Relaxed structures: Hf2GeS4Se2

A uniaxial stress strained Hf2GeS4Se2 along [010]. Positive strain is tensile. Indices refer to the conventional cell of the ordered crystal (Cm). The atoms and the rest of the lattice relaxed, so that the only stress is the imposed one.

Hf2GeS4Se2 (Cm), relaxed in vdW-DF (SIESTA):
{"group": "Cm", "cell": {"a": 6.563, "b": 11.066, "c": 6.35, "beta": 90.94}, "sites": [["Ge", "2a", 0.2969, 0, 0.0626], ["Hf", "4b", 0.332, 0.3384, 0.9612], ["S", "2a", 0.1872, 0.5, 0.7455], ["S", "2a", 0.4825, 0.5, 0.2325], ["S", "4b", 0.1791, 0.1555, 0.7787], ["Se", "4b", 0.0057, 0.3322, 0.2398]]}

Hf2GeS4Se2 (Cm), -0.5% uniaxial strain along [010], relaxed in r2SCAN+D3(BJ) (our DFT code) (doubtful: two programs disagree under rVV10):
{"group": "Cm", "cell": {"a": 6.4, "b": 10.766, "c": 6.072, "beta": 90.69}, "sites": [["Ge", "2a", 0.2964, 0, 0.0528], ["Hf", "4b", 0.3308, 0.338, 0.9666], ["S", "2a", 0.1835, 0.5, 0.7393], ["S", "2a", 0.491, 0.5, 0.2395], ["S", "4b", 0.1831, 0.1522, 0.7732], ["Se", "4b", 0.0007, 0.3362, 0.2445]]}

Hf2GeS4Se2 (Cm), -0.5% uniaxial strain along [010], relaxed in rVV10 (our DFT code) (doubtful: two programs disagree under rVV10):
{"group": "Cm", "cell": {"a": 6.495, "b": 10.926, "c": 6.04, "beta": 90.76}, "sites": [["Ge", "2a", 0.2021, 0.5, 0.9322], ["Hf", "4b", 0.1683, 0.1623, 0.0408], ["S", "2a", 0.0149, 0, 0.7563], ["S", "2a", 0.3171, 0, 0.267], ["S", "4b", 0.3191, 0.3462, 0.2334], ["Se", "4b", 0.4956, 0.1672, 0.748]]}

Hf2GeS4Se2 (Cm), -0.5% uniaxial strain along [010], relaxed in LDA (GPAW):
{"group": "Cm", "cell": {"a": 6.267, "b": 10.611, "c": 5.873, "beta": 90.54}, "sites": [["Ge", "2a", 0.3021, 0, 0.054], ["Hf", "4b", 0.3309, 0.3377, 0.9643], ["S", "2a", 0.1747, 0.5, 0.734], ["S", "2a", 0.4875, 0.5, 0.2458], ["S", "4b", 0.1837, 0.1521, 0.7634], ["Se", "4b", 0.0033, 0.3334, 0.2554]]}

Hf2GeS4Se2 (Cm), -0.5% uniaxial strain along [010], relaxed in r2SCAN+rVV10 (our DFT code):
{"group": "Cm", "cell": {"a": 6.399, "b": 10.768, "c": 6.076, "beta": 90.68}, "sites": [["Ge", "2a", 0.2968, 0, 0.0525], ["Hf", "4b", 0.3308, 0.338, 0.9667], ["S", "2a", 0.1829, 0.5, 0.7394], ["S", "2a", 0.4908, 0.5, 0.2395], ["S", "4b", 0.183, 0.1524, 0.7728], ["Se", "4b", 0.0009, 0.3361, 0.2448]]}

Hf2GeS4Se2 (Cm), -0.5% uniaxial strain along [010], relaxed in HSE06+D3(BJ) (our DFT code):
{"group": "Cm", "cell": {"a": 6.317, "b": 10.673, "c": 5.868, "beta": 90.58}, "sites": [["Ge", "2a", 0.3005, 0, 0.0509], ["Hf", "4b", 0.331, 0.338, 0.9664], ["S", "2a", 0.1759, 0.5, 0.734], ["S", "2a", 0.4919, 0.5, 0.2463], ["S", "4b", 0.1849, 0.151, 0.7639], ["Se", "4b", 0, 0.3358, 0.2541]]}

Hf2GeS4Se2 (Cm), -0.5% uniaxial strain along [010], relaxed in vdW-DF (SIESTA):
{"group": "Cm", "cell": {"a": 6.57, "b": 11.01, "c": 6.357, "beta": 90.87}, "sites": [["Ge", "2a", 0.2964, 0, 0.0625], ["Hf", "4b", 0.3321, 0.3383, 0.9615], ["S", "2a", 0.1872, 0.5, 0.7453], ["S", "2a", 0.4824, 0.5, 0.2328], ["S", "4b", 0.179, 0.1553, 0.7784], ["Se", "4b", 0.0058, 0.3321, 0.2398]]}

Hf2GeS4Se2 (Cm), -1% uniaxial strain along [010], relaxed in r2SCAN+D3(BJ) (our DFT code) (doubtful: two programs disagree under rVV10):
{"group": "Cm", "cell": {"a": 6.408, "b": 10.712, "c": 6.077, "beta": 90.6}, "sites": [["Ge", "2a", 0.204, 0.5, 0.9471], ["Hf", "4b", 0.169, 0.1622, 0.0333], ["S", "2a", 0.0091, 0, 0.7602], ["S", "2a", 0.3163, 0, 0.261], ["S", "4b", 0.317, 0.3479, 0.2273], ["Se", "4b", 0.4992, 0.1639, 0.7553]]}

Hf2GeS4Se2 (Cm), -1% uniaxial strain along [010], relaxed in rVV10 (our DFT code) (doubtful: two programs disagree under rVV10):
{"group": "Cm", "cell": {"a": 6.503, "b": 10.871, "c": 6.046, "beta": 90.66}, "sites": [["Ge", "2a", 0.2974, 0, 0.0677], ["Hf", "4b", 0.332, 0.3375, 0.9594], ["S", "2a", 0.1831, 0.5, 0.7327], ["S", "2a", 0.485, 0.5, 0.244], ["S", "4b", 0.1809, 0.1536, 0.7663], ["Se", "4b", 0.0044, 0.3326, 0.2521]]}

Hf2GeS4Se2 (Cm), -1% uniaxial strain along [010], relaxed in LDA (GPAW):
{"group": "Cm", "cell": {"a": 6.276, "b": 10.557, "c": 5.875, "beta": 90.49}, "sites": [["Ge", "2a", 0.3018, 0, 0.054], ["Hf", "4b", 0.3312, 0.3375, 0.9644], ["S", "2a", 0.1743, 0.5, 0.734], ["S", "2a", 0.4878, 0.5, 0.2462], ["S", "4b", 0.1832, 0.1521, 0.7626], ["Se", "4b", 0.0037, 0.3332, 0.2558]]}

Hf2GeS4Se2 (Cm), -1% uniaxial strain along [010], relaxed in r2SCAN+rVV10 (our DFT code):
{"group": "Cm", "cell": {"a": 6.407, "b": 10.714, "c": 6.081, "beta": 90.59}, "sites": [["Ge", "2a", 0.2037, 0.5, 0.9473], ["Hf", "4b", 0.169, 0.1622, 0.0332], ["S", "2a", 0.0092, 0, 0.7601], ["S", "2a", 0.3169, 0, 0.2609], ["S", "4b", 0.317, 0.3478, 0.2276], ["Se", "4b", 0.4991, 0.1641, 0.755]]}

Hf2GeS4Se2 (Cm), -1% uniaxial strain along [010], relaxed in HSE06+D3(BJ) (our DFT code):
{"group": "Cm", "cell": {"a": 6.325, "b": 10.62, "c": 5.873, "beta": 90.48}, "sites": [["Ge", "2a", 0.2, 0.5, 0.9489], ["Hf", "4b", 0.1688, 0.1622, 0.0335], ["S", "2a", 0.0082, 0, 0.7533], ["S", "2a", 0.3238, 0, 0.2663], ["S", "4b", 0.3152, 0.3491, 0.2366], ["Se", "4b", 0.4999, 0.1644, 0.7457]]}

Hf2GeS4Se2 (Cm), -1% uniaxial strain along [010], relaxed in vdW-DF (SIESTA):
{"group": "Cm", "cell": {"a": 6.579, "b": 10.954, "c": 6.364, "beta": 90.75}, "sites": [["Ge", "2a", 0.296, 0, 0.0623], ["Hf", "4b", 0.3323, 0.3381, 0.9617], ["S", "2a", 0.1875, 0.5, 0.7452], ["S", "2a", 0.4824, 0.5, 0.2331], ["S", "4b", 0.1791, 0.1551, 0.7781], ["Se", "4b", 0.0056, 0.332, 0.2399]]}

Hf2GeS4Se2 (Cm), -1.5% uniaxial strain along [010], relaxed in r2SCAN+D3(BJ) (our DFT code) (doubtful: two programs disagree under rVV10):
{"group": "Cm", "cell": {"a": 6.416, "b": 10.658, "c": 6.081, "beta": 90.51}, "sites": [["Ge", "2a", 0.2044, 0.5, 0.9469], ["Hf", "4b", 0.1688, 0.1624, 0.0332], ["S", "2a", 0.0091, 0, 0.7598], ["S", "2a", 0.3162, 0, 0.2613], ["S", "4b", 0.3171, 0.3479, 0.2277], ["Se", "4b", 0.4992, 0.1641, 0.7551]]}

Hf2GeS4Se2 (Cm), -1.5% uniaxial strain along [010], relaxed in rVV10 (our DFT code) (doubtful: two programs disagree under rVV10):
{"group": "Cm", "cell": {"a": 6.512, "b": 10.816, "c": 6.052, "beta": 90.56}, "sites": [["Ge", "2a", 0.2031, 0.5, 0.9323], ["Hf", "4b", 0.1678, 0.1626, 0.0404], ["S", "2a", 0.0151, 0, 0.7556], ["S", "2a", 0.3168, 0, 0.2675], ["S", "4b", 0.3191, 0.3466, 0.234], ["Se", "4b", 0.4956, 0.1675, 0.7478]]}

Hf2GeS4Se2 (Cm), -1.5% uniaxial strain along [010], relaxed in LDA (GPAW):
{"group": "Cm", "cell": {"a": 6.285, "b": 10.504, "c": 5.877, "beta": 90.45}, "sites": [["Ge", "2a", 0.1982, 0.5, 0.9463], ["Hf", "4b", 0.1685, 0.1628, 0.0354], ["S", "2a", 0.0118, 0, 0.7534], ["S", "2a", 0.3264, 0, 0.2658], ["S", "4b", 0.3175, 0.3479, 0.2382], ["Se", "4b", 0.4958, 0.167, 0.7436]]}

Hf2GeS4Se2 (Cm), -1.5% uniaxial strain along [010], relaxed in r2SCAN+rVV10 (our DFT code):
{"group": "Cm", "cell": {"a": 6.415, "b": 10.66, "c": 6.086, "beta": 90.5}, "sites": [["Ge", "2a", 0.296, 0, 0.0528], ["Hf", "4b", 0.3312, 0.3376, 0.9669], ["S", "2a", 0.1832, 0.5, 0.7388], ["S", "2a", 0.4907, 0.5, 0.2402], ["S", "4b", 0.1829, 0.1522, 0.7719], ["Se", "4b", 0.0009, 0.3357, 0.2452]]}

Hf2GeS4Se2 (Cm), -1.5% uniaxial strain along [010], relaxed in HSE06+D3(BJ) (our DFT code):
{"group": "Cm", "cell": {"a": 6.332, "b": 10.566, "c": 5.877, "beta": 90.38}, "sites": [["Ge", "2a", 0.2004, 0.5, 0.9486], ["Hf", "4b", 0.1686, 0.1625, 0.0334], ["S", "2a", 0.0083, 0, 0.7529], ["S", "2a", 0.3237, 0, 0.2666], ["S", "4b", 0.3154, 0.3492, 0.2371], ["Se", "4b", 0.4998, 0.1645, 0.7454]]}

Hf2GeS4Se2 (Cm), -1.5% uniaxial strain along [010], relaxed in vdW-DF (SIESTA):
{"group": "Cm", "cell": {"a": 6.587, "b": 10.899, "c": 6.371, "beta": 90.63}, "sites": [["Ge", "2a", 0.2044, 0.5, 0.9378], ["Hf", "4b", 0.1674, 0.1621, 0.0381], ["S", "2a", 0.0178, 0, 0.7667], ["S", "2a", 0.3122, 0, 0.255], ["S", "4b", 0.3208, 0.345, 0.2221], ["Se", "4b", 0.4946, 0.1681, 0.76]]}

Hf2GeS4Se2 (Cm), -1.5% uniaxial strain along [010], other dimensions held, relaxed in r2SCAN+D3(BJ) (our DFT code) (doubtful: two programs disagree under rVV10):
{"group": "Cm", "cell": {"a": 6.392, "b": 10.658, "c": 6.066, "beta": 90.79}, "sites": [["Ge", "2a", 0.2967, 0, 0.053], ["Hf", "4b", 0.3309, 0.3377, 0.9667], ["S", "2a", 0.1816, 0.5, 0.7382], ["S", "2a", 0.4918, 0.5, 0.2407], ["S", "4b", 0.1822, 0.152, 0.7712], ["Se", "4b", 0.0019, 0.3357, 0.2461]]}

Hf2GeS4Se2 (Cm), -1.5% uniaxial strain along [010], other dimensions held, relaxed in rVV10 (our DFT code) (doubtful: two programs disagree under rVV10):
{"group": "Cm", "cell": {"a": 6.487, "b": 10.816, "c": 6.033, "beta": 90.88}, "sites": [["Ge", "2a", 0.298, 0, 0.0678], ["Hf", "4b", 0.3319, 0.3374, 0.9594], ["S", "2a", 0.181, 0.5, 0.7319], ["S", "2a", 0.4858, 0.5, 0.2451], ["S", "4b", 0.1802, 0.1533, 0.7648], ["Se", "4b", 0.0056, 0.3323, 0.2535]]}

Hf2GeS4Se2 (Cm), -1.5% uniaxial strain along [010], other dimensions held, relaxed in LDA (GPAW):
{"group": "Cm", "cell": {"a": 6.258, "b": 10.504, "c": 5.868, "beta": 90.63}, "sites": [["Ge", "2a", 0.3033, 0, 0.0531], ["Hf", "4b", 0.3313, 0.3372, 0.9647], ["S", "2a", 0.1711, 0.5, 0.7344], ["S", "2a", 0.489, 0.5, 0.2466], ["S", "4b", 0.1821, 0.1522, 0.7607], ["Se", "4b", 0.0049, 0.3327, 0.2576]]}

Hf2GeS4Se2 (Cm), -1.5% uniaxial strain along [010], other dimensions held, relaxed in r2SCAN+rVV10 (our DFT code):
{"group": "Cm", "cell": {"a": 6.392, "b": 10.66, "c": 6.071, "beta": 90.78}, "sites": [["Ge", "2a", 0.2971, 0, 0.0527], ["Hf", "4b", 0.331, 0.3377, 0.9668], ["S", "2a", 0.181, 0.5, 0.7384], ["S", "2a", 0.4917, 0.5, 0.2407], ["S", "4b", 0.1822, 0.1521, 0.7709], ["Se", "4b", 0.002, 0.3355, 0.2464]]}

Hf2GeS4Se2 (Cm), -1.5% uniaxial strain along [010], other dimensions held, relaxed in HSE06+D3(BJ) (our DFT code):
{"group": "Cm", "cell": {"a": 6.309, "b": 10.566, "c": 5.863, "beta": 90.69}, "sites": [["Ge", "2a", 0.199, 0.5, 0.9485], ["Hf", "4b", 0.1688, 0.1624, 0.0336], ["S", "2a", 0.0072, 0, 0.7526], ["S", "2a", 0.3263, 0, 0.2667], ["S", "4b", 0.3163, 0.3491, 0.2382], ["Se", "4b", 0.4986, 0.1648, 0.7443]]}

Hf2GeS4Se2 (Cm), -1.5% uniaxial strain along [010], other dimensions held, relaxed in vdW-DF (SIESTA):
{"group": "Cm", "cell": {"a": 6.563, "b": 10.899, "c": 6.347, "beta": 90.95}, "sites": [["Ge", "2a", 0.2964, 0, 0.0623], ["Hf", "4b", 0.3323, 0.3379, 0.9617], ["S", "2a", 0.1856, 0.5, 0.7441], ["S", "2a", 0.4832, 0.5, 0.2342], ["S", "4b", 0.1785, 0.1549, 0.7767], ["Se", "4b", 0.0066, 0.3317, 0.2413]]}
